Relaxed structures: Pt2PdNi4

Films of Pt2PdNi4 with (11-20) faces were cut to different thicknesses. Each has the bulk's composition, and bare surfaces. The in-plane lattice was held at the bulk's, and all atoms relaxed.

Pt2PdNi4 (R3m), spin-polarized, relaxed in PBEsol:
{"group": "R3m", "cell": {"a": 2.646, "c": 43.794}, "sites": [["Ni", "3a", 0, 0, 0.0011], ["Ni", "3a", 0, 0, 0.14], ["Ni", "3a", 0, 0, 0.2914], ["Ni", "3a", 0, 0, 0.7109], ["Pd", "3a", 0, 0, 0.4256], ["Pt", "3a", 0, 0, 0.5766], ["Pt", "3a", 0, 0, 0.8545]]}

The (11-20) surface of Pt2PdNi4 (R3m), 4.0 Å film, spin-polarized, relaxed in r2SCAN:
21
Lattice="14.8396 0.0013 0 -0.48 4.5957 0 0 0 15.6443" pbc="T T F"
Pd 10.624 0.367 6.473
Pt 6.158 2.998 6.515
Pt 3.631 4.258 6.516
Ni 8.375 1.704 6.618
Ni 1.836 0.941 6.66
Ni 14.563 2.249 6.7
Ni 12.476 3.599 6.673
Pt 6.395 0.708 7.822
Ni 12.659 1.281 7.822
Pt 3.84 1.949 7.822
Pd 10.432 2.671 7.822
Ni 1.634 3.222 7.822
Ni 8.16 3.972 7.822
Ni 14.35 4.532 7.822
Ni 14.563 2.249 8.944
Ni 1.836 0.941 8.984
Ni 8.375 1.704 9.027
Ni 12.476 3.599 8.971
Pt 6.158 2.998 9.129
Pt 3.631 4.258 9.128
Pd 10.624 0.367 9.172

The (11-20) surface of Pt2PdNi4 (R3m), 4.0 Å film, spin-polarized, relaxed in PBEsol:
21
Lattice="14.6776 -0.0031 0 -0.4761 4.5584 0 0 0 15.6443" pbc="T T F"
Pd 10.521 0.308 6.493
Pt 6.06 2.961 6.484
Pt 3.604 4.247 6.484
Ni 1.85 0.97 6.691
Ni 8.249 1.664 6.678
Ni 14.419 2.25 6.722
Ni 12.344 3.54 6.704
Pt 6.265 0.672 7.822
Ni 12.53 1.242 7.822
Pt 3.855 1.974 7.822
Pd 10.294 2.589 7.822
Ni 1.63 3.267 7.822
Ni 8.036 3.936 7.822
Ni 14.191 4.542 7.822
Ni 14.419 2.25 8.922
Ni 12.344 3.54 8.94
Ni 1.85 0.97 8.953
Ni 8.249 1.664 8.966
Pd 10.521 0.308 9.151
Pt 6.06 2.961 9.16
Pt 3.604 4.247 9.16

The (11-20) surface of Pt2PdNi4 (R3m), 5.3 Å film, spin-polarized, relaxed in r2SCAN:
28
Lattice="14.8396 0.0013 0 -0.48 4.5957 0 0 0 16.9664" pbc="T T F"
Pd 10.621 0.289 6.435
Pt 6.142 2.956 6.439
Pt 3.629 4.311 6.446
Ni 8.366 1.679 6.61
Ni 1.836 1.004 6.719
Ni 14.568 2.335 6.825
Ni 12.457 3.554 6.82
Pt 6.403 0.663 7.717
Pt 3.882 2.015 7.708
Ni 12.677 1.274 7.764
Pd 10.377 2.581 7.775
Ni 1.689 3.314 7.805
Ni 8.115 3.921 7.781
Ni 14.355 4.58 7.788
Pd 10.617 0.284 9.191
Ni 1.929 1.016 9.162
Ni 8.355 1.623 9.185
Ni 14.595 2.282 9.179
Pt 6.163 2.96 9.25
Ni 12.437 3.572 9.203
Pt 3.642 4.313 9.258
Ni 14.808 0.037 10.142
Ni 12.697 1.256 10.146
Ni 1.596 3.302 10.247
Ni 8.126 3.977 10.356
Pt 6.382 0.658 10.527
Pt 3.869 2.013 10.52
Pd 10.381 2.587 10.531

The (11-20) surface of Pt2PdNi4 (R3m), 5.3 Å film, spin-polarized, relaxed in PBEsol:
28
Lattice="14.6776 -0.0031 0 -0.4761 4.5584 0 0 0 16.9664" pbc="T T F"
Pd 10.526 0.292 6.458
Pt 6.068 2.945 6.454
Pt 3.594 4.267 6.46
Ni 8.274 1.677 6.733
Ni 1.823 0.974 6.784
Ni 14.423 2.265 6.822
Ni 12.338 3.526 6.832
Pt 6.289 0.66 7.735
Pt 3.854 1.996 7.731
Ni 12.537 1.226 7.773
Pd 10.287 2.57 7.794
Ni 1.631 3.3 7.789
Ni 8.026 3.917 7.774
Ni 14.18 4.549 7.827
Ni 14.418 2.27 9.14
Pd 10.525 0.291 9.172
Ni 1.869 1.021 9.177
Ni 8.264 1.638 9.192
Pt 6.051 2.939 9.232
Ni 12.299 3.505 9.193
Pt 3.616 4.275 9.235
Ni 12.576 1.247 10.134
Ni 14.185 4.545 10.144
Ni 1.585 3.253 10.183
Ni 8.036 3.956 10.234
Pt 6.306 0.666 10.513
Pt 3.832 1.987 10.507
Pd 10.287 2.571 10.509

The (11-20) surface of Pt2PdNi4 (R3m), 6.6 Å film, spin-polarized, relaxed in r2SCAN:
35
Lattice="14.8396 0.0013 0 -0.48 4.5957 0 0 0 18.2886" pbc="T T F"
Pd 10.666 0.32 6.448
Pt 6.145 2.984 6.446
Pt 3.605 4.269 6.465
Ni 8.372 1.705 6.595
Ni 1.808 0.949 6.707
Ni 14.554 2.298 6.848
Ni 12.497 3.59 6.773
Pt 6.393 0.692 7.684
Pt 3.852 1.977 7.685
Pd 10.394 2.604 7.744
Ni 1.646 3.279 7.843
Ni 8.141 3.964 7.758
Ni 12.674 1.265 7.869
Ni 14.355 4.591 7.889
Pd 10.618 0.296 9.144
Ni 1.895 1.041 9.144
Ni 8.352 1.609 9.144
Ni 14.556 2.269 9.144
Pt 6.196 2.999 9.144
Ni 12.442 3.569 9.144
Pt 3.648 4.293 9.144
Ni 12.674 1.265 10.419
Ni 1.646 3.279 10.446
Ni 14.355 4.591 10.4
Pd 10.394 2.604 10.544
Ni 8.141 3.964 10.53
Pt 6.393 0.692 10.605
Pt 3.852 1.977 10.604
Ni 14.554 2.298 11.44
Ni 12.497 3.59 11.515
Ni 1.808 0.949 11.581
Ni 8.372 1.705 11.694
Pd 10.666 0.32 11.841
Pt 6.145 2.984 11.842
Pt 3.605 4.269 11.824

The (11-20) surface of Pt2PdNi4 (R3m), 6.6 Å film, spin-polarized, relaxed in PBEsol:
35
Lattice="14.6776 -0.0031 0 -0.4761 4.5584 0 0 0 18.2886" pbc="T T F"
Pd 10.574 0.325 6.477
Pt 6.058 2.95 6.472
Pt 3.568 4.235 6.481
Ni 8.28 1.685 6.726
Ni 1.799 0.94 6.781
Ni 14.404 2.246 6.844
Ni 12.363 3.555 6.821
Pt 6.286 0.667 7.706
Pt 3.84 1.964 7.712
Pd 10.297 2.594 7.762
Ni 1.601 3.25 7.837
Ni 8.055 3.947 7.755
Ni 12.54 1.259 7.878
Ni 14.183 4.545 7.905
Pd 10.505 0.303 9.144
Ni 1.848 1.016 9.144
Ni 8.271 1.604 9.144
Ni 14.41 2.268 9.144
Pt 6.107 2.964 9.144
Ni 12.316 3.551 9.144
Pt 3.591 4.24 9.144
Ni 12.54 1.259 10.411
Ni 14.183 4.545 10.383
Pd 10.297 2.594 10.527
Ni 1.601 3.25 10.451
Ni 8.055 3.947 10.534
Pt 6.286 0.667 10.583
Pt 3.84 1.964 10.576
Ni 14.404 2.246 11.444
Ni 1.799 0.94 11.508
Ni 12.363 3.555 11.468
Ni 8.28 1.685 11.563
Pd 10.574 0.325 11.811
Pt 6.058 2.95 11.816
Pt 3.568 4.235 11.808
